Relaxed structures: TaWSe4

One point defect at a time was put into TaWSe4: Se vacancy (next to 3 Ta); Ta vacancy; W vacancy. The perfect cell has 24 atoms. Its lattice was held, and the atoms relaxed.

A neutral Se vacancy (next to 3 Ta) in TaWSe4 (P-6m2), 24-atom cell, relaxed in PBE+D3(BJ) (VASP):
{"group": "P3m1", "cell": {"a": 6.727, "c": 12.545}, "sites": [["Se", "1a", 0, 0, 0.6461], ["Se", "1b", "1/3", "2/3", 0.1309], ["Se", "1b", "1/3", "2/3", 0.8678], ["Se", "3d", 0.0033, 0.5017, 0.3662], ["Se", "3d", 0.0063, 0.5032, 0.6308], ["Se", "3d", 0.3313, 0.1657, 0.1321], ["Se", "3d", 0.335, 0.1675, 0.8687], ["Ta", "1c", "2/3", "1/3", 0.5002], ["Ta", "3d", 0.1544, 0.3088, 0.4993], ["W", "1c", "2/3", "1/3", 0.0011], ["W", "3d", 0.1667, 0.3334, 0.9994]]}

A neutral Ta vacancy in TaWSe4 (P-6m2), 24-atom cell, relaxed in PBE+D3(BJ) (VASP):
{"group": "P-6m2", "cell": {"a": 6.727, "c": 12.545}, "sites": [["Se", "2h", "1/3", "2/3", 0.3699], ["Se", "2i", "2/3", "1/3", 0.1319], ["Se", "6n", 0.1668, 0.3335, 0.1317], ["Se", "6n", 0.3323, 0.1662, 0.3646], ["Ta", "3k", 0.508, 0.016, 0.5], ["W", "1a", 0, 0, 0], ["W", "3j", 0.5001, 0.0002, 0]]}

A neutral W vacancy in TaWSe4 (P-6m2), 24-atom cell, relaxed in PBE+D3(BJ) (VASP):
{"group": "P-6m2", "cell": {"a": 6.727, "c": 12.545}, "sites": [["Se", "2h", "1/3", "2/3", 0.3595], ["Se", "2i", "2/3", "1/3", 0.1286], ["Se", "6n", 0.1662, 0.3323, 0.1306], ["Se", "6n", 0.3347, 0.1673, 0.3654], ["Ta", "1b", 0, 0, 0.5], ["Ta", "3k", 0.0098, 0.5049, 0.5], ["W", "3j", 0.0115, 0.5058, 0]]}
